Relaxed structures: Cd3Hg2Te5

One point defect at a time was put into Cd3Hg2Te5: Te vacancy (next to 3 Cd and 1 Hg); Cd-on-Hg antisite; Cd interstitial. The perfect cell has 30 atoms. Its lattice was held, and the atoms relaxed.

Cd3Hg2Te5 (Cm), relaxed in HSE06:
{"group": "Cm", "cell": {"a": 8.037, "b": 23.2, "c": 4.649, "beta": 125.34}, "sites": [["Cd", "2a", 0.0004, 0, 0.0004], ["Cd", "4b", 0.0003, 0.3999, 0.0003], ["Hg", "4b", 0.0003, 0.2, 0.0004], ["Te", "2a", 0.2498, 0, 0.7498], ["Te", "4b", 0.2495, 0.4001, 0.7495], ["Te", "4b", 0.2497, 0.2001, 0.7497]]}

A neutral Te vacancy (next to 3 Cd and 1 Hg) in Cd3Hg2Te5 (Cm), 30-atom cell, relaxed in HSE06:
29
Lattice="4.6485 0 6.5557 9.297 0 -6.5557 -2.3243 11.5999 -3.2778" pbc="T T T"
Hg 7.035 8.346 -8.035
Hg 9.143 4.736 -6.66
Cd 4.294 9.136 -6.335
Te 4.636 6.76 -4.959
Te 4.66 11.531 -4.951
Te 9.243 11.548 -5.036
Te 9.283 2.335 -4.946
Te 9.536 6.802 -4.777
Hg 2.177 6.742 -3.466
Hg 7.074 6.782 -3.508
Cd 6.926 2.266 -3.337
Cd 6.977 11.516 -3.263
Cd 2.315 11.579 -3.266
Te 11.639 4.792 -1.859
Te 2.348 9.163 -1.768
Te 2.302 4.566 -1.655
Te 6.938 4.571 -1.685
Te 6.973 9.133 -1.747
Hg 9.404 4.502 -0.259
Cd 4.655 9.056 -0.076
Hg 4.632 4.785 -0.006
Cd 0.388 9.064 0.217
Te 4.708 11.497 1.519
Te 4.665 2.32 1.569
Te 9.292 2.271 1.552
Te 4.415 6.942 1.74
Cd 6.986 2.295 3.212
Cd 2.36 2.387 3.213
Cd 4.669 0.488 6.119

A neutral Te vacancy (next to 3 Cd and 1 Hg) in Cd3Hg2Te5 (Cm), 30-atom cell, relaxed in PBEsol:
29
Lattice="4.6048 0 6.4866 9.2097 0 -6.4866 -2.3024 11.4852 -3.2433" pbc="T T T"
Hg 6.968 8.053 -7.486
Hg 9.057 4.715 -6.614
Cd 4.342 9.024 -6.327
Te 9.144 11.462 -5.004
Te 9.188 2.347 -4.913
Te 4.565 6.679 -4.888
Te 4.629 11.401 -4.915
Te 9.515 6.733 -4.703
Hg 7.02 6.719 -3.512
Hg 2.098 6.709 -3.411
Cd 6.862 2.233 -3.303
Cd 2.3 11.461 -3.263
Cd 6.914 11.394 -3.231
Te 11.528 4.834 -1.9
Te 2.319 9.083 -1.752
Te 2.279 4.515 -1.657
Te 6.872 4.529 -1.683
Te 6.918 9.025 -1.734
Hg 9.323 4.479 -0.271
Cd 4.615 8.949 -0.081
Hg 4.593 4.743 -0.018
Cd 0.33 8.983 0.191
Te 4.621 2.299 1.532
Te 9.216 2.256 1.515
Te 4.676 11.379 1.471
Te 4.296 6.869 1.735
Cd 6.925 2.269 3.15
Cd 2.334 2.389 3.161
Cd 4.634 0.525 6.01

A neutral Te vacancy (next to 3 Cd and 1 Hg) in Cd3Hg2Te5 (Cm), 30-atom cell, relaxed in r2SCAN:
29
Lattice="4.6504 0 6.5544 9.3007 0 -6.5544 -2.3252 11.5989 -3.2772" pbc="T T T"
Hg 7.027 8.366 -7.818
Hg 9.135 4.756 -6.659
Cd 4.331 9.125 -6.36
Te 4.618 6.744 -4.97
Te 4.671 11.518 -4.956
Te 9.244 11.553 -5.035
Te 9.288 2.339 -4.942
Te 9.568 6.815 -4.765
Hg 7.07 6.761 -3.561
Hg 2.149 6.725 -3.466
Cd 6.928 2.257 -3.335
Cd 6.98 11.504 -3.255
Cd 2.324 11.576 -3.275
Te 11.652 4.824 -1.888
Te 6.985 9.114 -1.753
Te 2.348 9.162 -1.773
Te 2.303 4.553 -1.654
Te 6.933 4.568 -1.693
Hg 9.417 4.482 -0.293
Cd 4.665 9.054 -0.087
Hg 4.637 4.812 -0.002
Cd 0.37 9.071 0.198
Te 9.298 2.267 1.548
Te 4.714 11.49 1.514
Te 4.67 2.32 1.561
Te 4.381 6.96 1.752
Cd 6.988 2.287 3.204
Cd 2.369 2.391 3.212
Cd 4.676 0.502 6.106

A neutral Cd-on-Hg antisite in Cd3Hg2Te5 (Cm), 30-atom cell, relaxed in HSE06:
30
Lattice="4.6485 0 6.5557 9.297 0 -6.5557 -2.3243 11.5999 -3.2778" pbc="T T T"
Te 6.972 9.282 -8.191
Cd 4.646 9.277 -6.558
Te 9.296 2.319 -4.914
Te 4.65 6.958 -4.914
Te 9.294 6.959 -4.915
Te 4.649 11.598 -4.915
Cd 6.973 2.319 -3.279
Hg 2.324 6.96 -3.28
Cd 6.973 6.957 -3.274
Te 2.324 0.001 -1.637
Te 11.621 0 -1.638
Te 2.324 4.642 -1.637
Te 6.973 4.638 -1.636
Te 11.621 4.642 -1.639
Te 2.325 9.282 -1.636
Te 6.973 9.28 -1.638
Cd 4.649 0.001 -0.003
Cd 9.297 0.001 -0.002
Hg 0 4.641 -0.003
Hg 4.648 4.641 -0.001
Hg 9.299 4.64 -0.002
Cd 0.001 9.277 -0.003
Cd 4.65 9.281 -0.002
Te 4.648 2.32 1.642
Te 9.298 2.319 1.642
Te 4.649 6.96 1.641
Cd 2.324 2.321 3.275
Cd 6.973 2.322 3.275
Hg 2.324 6.961 3.274
Cd 4.648 0 6.553

A neutral Cd-on-Hg antisite in Cd3Hg2Te5 (Cm), 30-atom cell, relaxed in PBEsol:
30
Lattice="4.6048 0 6.4866 9.2097 0 -6.4866 -2.3024 11.4852 -3.2433" pbc="T T T"
Te 6.906 9.195 -8.099
Cd 4.604 9.19 -6.487
Te 9.209 2.29 -4.856
Te 4.612 6.893 -4.866
Te 9.201 6.894 -4.867
Te 4.605 11.483 -4.857
Cd 6.907 2.291 -3.243
Hg 2.304 6.897 -3.249
Cd 6.908 6.893 -3.242
Cd 6.907 11.484 -3.242
Te 2.303 0.001 -1.614
Te 11.512 0 -1.614
Te 2.3 4.592 -1.627
Te 6.909 4.592 -1.629
Te 11.513 4.592 -1.631
Te 2.302 9.196 -1.612
Te 6.908 9.188 -1.617
Cd 0 0 -0.001
Cd 4.605 0.001 0
Hg -0.001 4.59 -0.006
Hg 4.604 4.592 -0.007
Hg 9.214 4.59 -0.007
Cd 0 9.191 0
Cd 4.607 9.194 -0.002
Te 4.605 2.293 1.629
Te 9.21 2.291 1.63
Te 4.605 6.895 1.617
Cd 2.303 2.291 3.24
Cd 6.907 2.293 3.241
Hg 2.301 6.898 3.234

A neutral Cd-on-Hg antisite in Cd3Hg2Te5 (Cm), 30-atom cell, relaxed in r2SCAN:
30
Lattice="4.6504 0 6.5544 9.3007 0 -6.5544 -2.3252 11.5989 -3.2772" pbc="T T T"
Te 6.975 9.287 -8.185
Cd 4.648 9.279 -6.556
Te 9.3 2.313 -4.909
Te 4.658 6.962 -4.915
Te 9.292 6.963 -4.915
Te 4.651 11.597 -4.911
Cd 6.976 2.315 -3.277
Hg 2.326 6.963 -3.281
Cd 6.976 6.959 -3.272
Te 2.325 0.001 -1.634
Te 11.625 -0.001 -1.635
Te 2.324 4.637 -1.641
Te 6.977 4.636 -1.643
Te 11.626 4.637 -1.645
Te 2.325 9.287 -1.63
Te 6.976 9.28 -1.635
Cd 4.651 0.001 -0.003
Cd 9.301 0 -0.001
Hg -0.001 4.638 -0.004
Hg 4.65 4.639 -0.004
Hg 9.305 4.638 -0.004
Cd 0.001 9.279 -0.002
Cd 4.652 9.284 -0.003
Te 4.65 2.314 1.645
Te 9.301 2.313 1.646
Te 4.651 6.964 1.636
Cd 2.325 2.316 3.273
Cd 6.976 2.319 3.274
Hg 2.324 6.964 3.27
Cd 4.65 0 6.551

A neutral Cd interstitial in Cd3Hg2Te5 (Cm), 30-atom cell, relaxed in HSE06:
31
Lattice="4.6485 0 6.5557 9.297 0 -6.5557 -2.3243 11.5999 -3.2778" pbc="T T T"
Te 7.059 9.305 -8.245
Cd 4.75 9.309 -6.628
Te 4.679 6.974 -5.057
Te 9.374 2.289 -4.959
Te 9.409 6.954 -4.987
Te 4.742 11.581 -4.938
Cd 7.092 6.991 -3.417
Cd 2.396 11.598 -3.369
Cd 7.063 2.249 -3.33
Hg 2.226 6.992 -3.329
Te 2.397 0.02 -1.69
Te 11.701 0.03 -1.68
Te 2.348 4.577 -1.662
Te 7.123 4.567 -1.733
Te 11.704 4.627 -1.685
Hg 4.721 6.939 -1.707
Te 2.329 9.371 -1.659
Te 7.133 9.384 -1.728
Hg 9.39 4.648 -0.069
Cd 4.766 9.357 -0.056
Cd 9.395 0.095 -0.046
Hg 4.784 4.442 -0.038
Hg 0.049 4.598 -0.033
Cd 0.038 9.31 -0.02
Te 4.722 2.249 1.631
Te 9.386 2.364 1.614
Te 4.659 6.931 1.609
Cd 2.378 2.328 3.232
Cd 7.067 2.32 3.218
Hg 2.391 6.964 3.292
Cd 4.726 -0.001 6.492

A neutral Cd interstitial in Cd3Hg2Te5 (Cm), 30-atom cell, relaxed in PBEsol:
31
Lattice="4.6048 0 6.4866 9.2097 0 -6.4866 -2.3024 11.4852 -3.2433" pbc="T T T"
Te 6.993 9.216 -8.154
Cd 4.708 9.218 -6.557
Te 4.631 6.908 -5.001
Te 9.286 2.258 -4.9
Te 9.31 6.889 -4.935
Te 4.696 11.462 -4.88
Cd 7.012 6.924 -3.38
Cd 6.994 2.215 -3.296
Hg 2.218 6.926 -3.277
Te 2.375 0.017 -1.67
Te 11.59 0.029 -1.652
Te 7.056 4.525 -1.734
Te 11.596 4.578 -1.679
Hg 4.678 6.876 -1.689
Te 7.067 9.287 -1.711
Te 2.327 4.527 -1.645
Te 2.309 9.287 -1.628
Cd 4.674 0.002 -0.089
Hg 9.303 4.6 -0.079
Cd 4.727 9.261 -0.061
Cd 9.304 0.098 -0.042
Hg 4.741 4.411 -0.047
Hg 0.043 4.55 -0.029
Cd 0.034 9.222 -0.013
Te 4.678 2.224 1.617
Te 9.295 2.342 1.601
Te 4.626 6.867 1.579
Cd 2.36 2.296 3.197
Cd 6.997 2.291 3.184
Hg 2.369 6.9 3.241
Cd 2.382 11.483 3.182

A neutral Cd interstitial in Cd3Hg2Te5 (Cm), 30-atom cell, relaxed in r2SCAN:
31
Lattice="4.6504 0 6.5544 9.3007 0 -6.5544 -2.3252 11.5989 -3.2772" pbc="T T T"
Te 7.067 9.311 -8.245
Cd 4.759 9.308 -6.633
Te 4.656 6.988 -5.055
Te 9.376 2.275 -4.955
Te 9.399 6.96 -4.98
Te 4.742 11.575 -4.933
Cd 7.063 7.004 -3.427
Cd 7.059 2.23 -3.336
Hg 2.179 7 -3.251
Te 7.157 4.564 -1.765
Te 11.704 0.037 -1.671
Te 11.719 4.626 -1.696
Hg 4.715 6.933 -1.713
Te 7.146 9.393 -1.736
Te 2.348 4.55 -1.648
Te 2.326 9.397 -1.629
Cd 4.718 0.001 -0.096
Hg 4.833 4.421 -0.076
Hg 9.414 4.67 -0.071
Cd 4.789 9.332 -0.061
Cd 9.394 0.112 -0.044
Hg 0.043 4.598 -0.017
Cd 0.027 9.315 -0.006
Te 4.721 2.245 1.631
Te 9.385 2.376 1.615
Te 4.673 6.919 1.603
Cd 2.377 2.325 3.228
Cd 7.065 2.31 3.212
Cd 2.411 11.597 3.204
Hg 2.397 6.969 3.277
Te 7.053 0.008 4.856
